Relaxed structures: La2NP

In La2NP, one La atom in 14 was replaced by Ca or Pr. All runs used one cell of 28 atoms, in which the atoms and the lattice relaxed.

Ca substituting for La in La2NP (R-3m), 1 in 14, relaxed in PBE (VASP):
{"group": "R3", "cell": {"a": 10.495, "c": 20.014}, "sites": [["Ca", "3a", 0, 0, 0.2471], ["La", "3a", 0, 0, 0.7613], ["La", "9b", 0.044, 0.808, 0.4271], ["La", "9b", 0.0508, 0.8103, 0.9068], ["La", "9b", 0.1435, 0.4255, 0.2402], ["La", "9b", 0.1435, 0.4295, 0.7622], ["N", "3a", 0, 0, 0.4983], ["N", "9b", 0.0538, 0.7974, 0.1624], ["N", "9b", 0.135, 0.4359, 0.4999], ["P", "3a", 0, 0, 0], ["P", "9b", 0.0478, 0.8105, 0.6664], ["P", "9b", 0.1415, 0.4259, 0.9995]]}

Pr substituting for La in La2NP (R-3m), 1 in 14, spin-polarized, relaxed in PBE (VASP):
{"group": "R3", "cell": {"a": 10.513, "c": 19.831}, "sites": [["La", "3a", 0, 0, 0.7595], ["La", "9b", 0.0478, 0.8076, 0.9066], ["La", "9b", 0.0543, 0.8161, 0.4255], ["La", "9b", 0.1404, 0.4276, 0.2406], ["La", "9b", 0.1449, 0.4329, 0.7599], ["N", "3a", 0, 0, 0.4988], ["N", "9b", 0.0407, 0.8266, 0.1705], ["N", "9b", 0.1441, 0.4218, 0.4997], ["P", "3a", 0, 0, 0.9976], ["P", "9b", 0.0481, 0.8093, 0.6669], ["P", "9b", 0.1471, 0.4322, 0.999], ["Pr", "3a", 0, 0, 0.2375]]}
